Relaxed structures: Mg3ZnSe4

In Mg3ZnSe4, every Se atom was replaced by S or Te. Each began in the structure of Mg3ZnSe4, and the atoms and the lattice relaxed within its symmetry.

Mg3ZnSe4 (R-3m), relaxed in optB86b-vdW (VASP):
{"group": "R-3m", "cell": {"a": 3.848, "c": 37.679}, "sites": [["Mg", "3b", 0, 0, 0.5], ["Mg", "6c", 0, 0, 0.2507], ["Se", "6c", 0, 0, 0.1246], ["Se", "6c", 0, 0, 0.3733], ["Zn", "3a", 0, 0, 0]]}

Mg3ZnSe4 (R-3m), relaxed in r2SCAN+D3(BJ) (our DFT code):
{"group": "R-3m", "cell": {"a": 3.818, "c": 37.388}, "sites": [["Mg", "3b", 0, 0, 0.5], ["Mg", "6c", 0, 0, 0.2508], ["Se", "6c", 0, 0, 0.1246], ["Se", "6c", 0, 0, 0.3732], ["Zn", "3a", 0, 0, 0]]}

Mg3ZnSe4 (R-3m), relaxed in HISS+SOC (our DFT code):
{"group": "R-3m", "cell": {"a": 3.835, "c": 37.571}, "sites": [["Mg", "3b", 0, 0, 0.5], ["Mg", "6c", 0, 0, 0.2508], ["Se", "6c", 0, 0, 0.1246], ["Se", "6c", 0, 0, 0.3732], ["Zn", "3a", 0, 0, 0]]}

Mg3ZnSe4 (R-3m), relaxed in HSE06 (VASP):
{"group": "R-3m", "cell": {"a": 3.838, "c": 37.567}, "sites": [["Mg", "3b", 0, 0, 0.5], ["Mg", "6c", 0, 0, 0.2507], ["Se", "6c", 0, 0, 0.1246], ["Se", "6c", 0, 0, 0.3734], ["Zn", "3a", 0, 0, 0]]}

Mg3ZnSe4 (R-3m), relaxed in WC (SIESTA):
{"group": "R-3m", "cell": {"a": 3.861, "c": 37.846}, "sites": [["Mg", "3b", 0, 0, 0.5], ["Mg", "6c", 0, 0, 0.251], ["Se", "6c", 0, 0, 0.1245], ["Se", "6c", 0, 0, 0.3728], ["Zn", "3a", 0, 0, 0]]}

Mg3ZnS4 (R-3m), relaxed in r2SCAN (our DFT code):
{"group": "R-3m", "cell": {"a": 3.657, "c": 35.781}, "sites": [["Mg", "3b", 0, 0, 0.5], ["Mg", "6c", 0, 0, 0.2508], ["S", "6c", 0, 0, 0.1246], ["S", "6c", 0, 0, 0.3734], ["Zn", "3a", 0, 0, 0]]}

Mg3ZnS4 (R-3m), relaxed in optB86b-vdW (VASP):
{"group": "R-3m", "cell": {"a": 3.655, "c": 35.754}, "sites": [["Mg", "3b", 0, 0, 0.5], ["Mg", "6c", 0, 0, 0.2507], ["S", "6c", 0, 0, 0.1246], ["S", "6c", 0, 0, 0.3736], ["Zn", "3a", 0, 0, 0]]}

Mg3ZnS4 (R-3m), relaxed in r2SCAN+D3(BJ) (our DFT code):
{"group": "R-3m", "cell": {"a": 3.634, "c": 35.553}, "sites": [["Mg", "3b", 0, 0, 0.5], ["Mg", "6c", 0, 0, 0.2508], ["S", "6c", 0, 0, 0.1246], ["S", "6c", 0, 0, 0.3734], ["Zn", "3a", 0, 0, 0]]}

Mg3ZnS4 (R-3m), relaxed in HISS+SOC (our DFT code):
{"group": "R-3m", "cell": {"a": 3.646, "c": 35.693}, "sites": [["Mg", "3b", 0, 0, 0.5], ["Mg", "6c", 0, 0, 0.2508], ["S", "6c", 0, 0, 0.1246], ["S", "6c", 0, 0, 0.3734], ["Zn", "3a", 0, 0, 0]]}

Mg3ZnS4 (R-3m), relaxed in HSE06 (VASP):
{"group": "R-3m", "cell": {"a": 3.65, "c": 35.714}, "sites": [["Mg", "3b", 0, 0, 0.5], ["Mg", "6c", 0, 0, 0.2506], ["S", "6c", 0, 0, 0.1247], ["S", "6c", 0, 0, 0.3737], ["Zn", "3a", 0, 0, 0]]}

Mg3ZnS4 (R-3m), relaxed in WC (SIESTA):
{"group": "R-3m", "cell": {"a": 3.668, "c": 35.893}, "sites": [["Mg", "3b", 0, 0, 0.5], ["Mg", "6c", 0, 0, 0.251], ["S", "6c", 0, 0, 0.1245], ["S", "6c", 0, 0, 0.373], ["Zn", "3a", 0, 0, 0]]}

Mg3ZnTe4 (R-3m), unstable to distortion according to a learned potential, relaxed in r2SCAN (our DFT code):
{"group": "R-3m", "cell": {"a": 4.168, "c": 40.94}, "sites": [["Mg", "3b", 0, 0, 0.5], ["Mg", "6c", 0, 0, 0.2509], ["Te", "6c", 0, 0, 0.1245], ["Te", "6c", 0, 0, 0.3728], ["Zn", "3a", 0, 0, 0]]}

Mg3ZnTe4 (R-3m), unstable to distortion according to a learned potential, relaxed in optB86b-vdW (VASP):
{"group": "R-3m", "cell": {"a": 4.16, "c": 40.955}, "sites": [["Mg", "3b", 0, 0, 0.5], ["Mg", "6c", 0, 0, 0.2508], ["Te", "6c", 0, 0, 0.1246], ["Te", "6c", 0, 0, 0.373], ["Zn", "3a", 0, 0, 0]]}

Mg3ZnTe4 (R-3m), unstable to distortion according to a learned potential, relaxed in r2SCAN+D3(BJ) (our DFT code):
{"group": "R-3m", "cell": {"a": 4.137, "c": 40.639}, "sites": [["Mg", "3b", 0, 0, 0.5], ["Mg", "6c", 0, 0, 0.2509], ["Te", "6c", 0, 0, 0.1245], ["Te", "6c", 0, 0, 0.3729], ["Zn", "3a", 0, 0, 0]]}

Mg3ZnTe4 (R-3m), unstable to distortion according to a learned potential, relaxed in HISS+SOC (our DFT code):
{"group": "R-3m", "cell": {"a": 4.158, "c": 40.827}, "sites": [["Mg", "3b", 0, 0, 0.5], ["Mg", "6c", 0, 0, 0.2509], ["Te", "6c", 0, 0, 0.1245], ["Te", "6c", 0, 0, 0.3728], ["Zn", "3a", 0, 0, 0]]}

Mg3ZnTe4 (R-3m), unstable to distortion according to a learned potential, relaxed in HSE06 (VASP):
{"group": "R-3m", "cell": {"a": 4.158, "c": 40.766}, "sites": [["Mg", "3b", 0, 0, 0.5], ["Mg", "6c", 0, 0, 0.2508], ["Te", "6c", 0, 0, 0.1246], ["Te", "6c", 0, 0, 0.373], ["Zn", "3a", 0, 0, 0]]}

Mg3ZnTe4 (R-3m), unstable to distortion according to a learned potential, relaxed in WC (SIESTA):
{"group": "R-3m", "cell": {"a": 4.169, "c": 41.055}, "sites": [["Mg", "3b", 0, 0, 0.5], ["Mg", "6c", 0, 0, 0.251], ["Te", "6c", 0, 0, 0.1245], ["Te", "6c", 0, 0, 0.3725], ["Zn", "3a", 0, 0, 0]]}

Mg3ZnS4 (R-3m), held on the lattice of Mg3ZnSe4, relaxed in r2SCAN (our DFT code):
{"group": "R-3m", "cell": {"a": 3.844, "c": 37.645}, "sites": [["Mg", "3b", 0, 0, 0.5], ["Mg", "6c", 0, 0, 0.2509], ["S", "6c", 0, 0, 0.1245], ["S", "6c", 0, 0, 0.3732], ["Zn", "3a", 0, 0, 0]]}

Mg3ZnS4 (R-3m), held on the lattice of Mg3ZnSe4, relaxed in optB86b-vdW (VASP):
{"group": "R-3m", "cell": {"a": 3.848, "c": 37.679}, "sites": [["Mg", "3b", 0, 0, 0.5], ["Mg", "6c", 0, 0, 0.2508], ["S", "6c", 0, 0, 0.1246], ["S", "6c", 0, 0, 0.3734], ["Zn", "3a", 0, 0, 0]]}

Mg3ZnS4 (R-3m), held on the lattice of Mg3ZnSe4, relaxed in r2SCAN+D3(BJ) (our DFT code):
{"group": "R-3m", "cell": {"a": 3.818, "c": 37.388}, "sites": [["Mg", "3b", 0, 0, 0.5], ["Mg", "6c", 0, 0, 0.2509], ["S", "6c", 0, 0, 0.1245], ["S", "6c", 0, 0, 0.3732], ["Zn", "3a", 0, 0, 0]]}

Mg3ZnS4 (R-3m), held on the lattice of Mg3ZnSe4, relaxed in HISS+SOC (our DFT code):
{"group": "R-3m", "cell": {"a": 3.835, "c": 37.57}, "sites": [["Mg", "3b", 0, 0, 0.5], ["Mg", "6c", 0, 0, 0.2509], ["S", "6c", 0, 0, 0.1245], ["S", "6c", 0, 0, 0.3732], ["Zn", "3a", 0, 0, 0]]}

Mg3ZnS4 (R-3m), held on the lattice of Mg3ZnSe4, relaxed in HSE06 (VASP):
{"group": "R-3m", "cell": {"a": 3.838, "c": 37.566}, "sites": [["Mg", "3b", 0, 0, 0.5], ["Mg", "6c", 0, 0, 0.2508], ["S", "6c", 0, 0, 0.1246], ["S", "6c", 0, 0, 0.3735], ["Zn", "3a", 0, 0, 0]]}

Mg3ZnS4 (R-3m), held on the lattice of Mg3ZnSe4, relaxed in WC (SIESTA):
{"group": "R-3m", "cell": {"a": 3.862, "c": 37.846}, "sites": [["Mg", "3b", 0, 0, 0.5], ["Mg", "6c", 0, 0, 0.2512], ["S", "6c", 0, 0, 0.1244], ["S", "6c", 0, 0, 0.3726], ["Zn", "3a", 0, 0, 0]]}
